Relaxed structures: In4Ga2Sb3As3

A uniaxial stress strained In4Ga2Sb3As3 along [110]. Positive strain is tensile. The atoms and the rest of the lattice relaxed, so that the only stress is the imposed one.

In4Ga2Sb3As3 (P-4m2), relaxed in PBE (VASP):
{"group": "P-4m2", "cell": {"a": 4.433, "c": 18.876}, "sites": [["As", "1c", 0.5, 0.5, 0.5], ["As", "2f", 0.5, 0.5, 0.1742], ["Ga", "2g", 0, 0.5, 0.2449], ["In", "2g", 0, 0.5, 0.5812], ["In", "2g", 0, 0.5, 0.9074], ["Sb", "1a", 0, 0, 0], ["Sb", "2e", 0, 0, 0.3257]]}

In4Ga2Sb3As3 (P-4m2), +1% uniaxial strain along [110], relaxed in PBE (VASP):
{"group": "C222", "cell": {"a": 6.242, "b": 6.331, "c": 18.825}, "sites": [["As", "2c", 0, 0.5, 0.5], ["As", "4j", 0, 0.5, 0.1742], ["Ga", "4k", 0.25, 0.25, 0.7551], ["In", "4k", 0.25, 0.25, 0.0926], ["In", "4k", 0.25, 0.25, 0.4188], ["Sb", "2a", 0, 0, 0], ["Sb", "4i", 0, 0, 0.3257]]}

In4Ga2Sb3As3 (P-4m2), +2% uniaxial strain along [110], relaxed in PBE (VASP):
{"group": "C222", "cell": {"a": 6.222, "b": 6.394, "c": 18.765}, "sites": [["As", "2c", 0, 0.5, 0.5], ["As", "4j", 0, 0.5, 0.1742], ["Ga", "4k", 0.25, 0.25, 0.7551], ["In", "4k", 0.25, 0.25, 0.0926], ["In", "4k", 0.25, 0.25, 0.4188], ["Sb", "2a", 0, 0, 0], ["Sb", "4i", 0, 0, 0.3257]]}

In4Ga2Sb3As3 (P-4m2), +3% uniaxial strain along [110], relaxed in PBE (VASP):
{"group": "C222", "cell": {"a": 6.204, "b": 6.457, "c": 18.708}, "sites": [["As", "2c", 0, 0.5, 0.5], ["As", "4j", 0, 0.5, 0.1742], ["Ga", "4k", 0.25, 0.25, 0.7551], ["In", "4k", 0.25, 0.25, 0.0926], ["In", "4k", 0.25, 0.25, 0.4188], ["Sb", "2a", 0, 0, 0], ["Sb", "4i", 0, 0, 0.3257]]}

In4Ga2Sb3As3 (P-4m2), +3% uniaxial strain along [110], other dimensions held, relaxed in PBE (VASP):
{"group": "C222", "cell": {"a": 6.269, "b": 6.457, "c": 18.876}, "sites": [["As", "2c", 0, 0.5, 0.5], ["As", "4j", 0, 0.5, 0.1741], ["Ga", "4k", 0.25, 0.25, 0.755], ["In", "4k", 0.25, 0.25, 0.0925], ["In", "4k", 0.25, 0.25, 0.4188], ["Sb", "2a", 0, 0, 0], ["Sb", "4i", 0, 0, 0.3259]]}
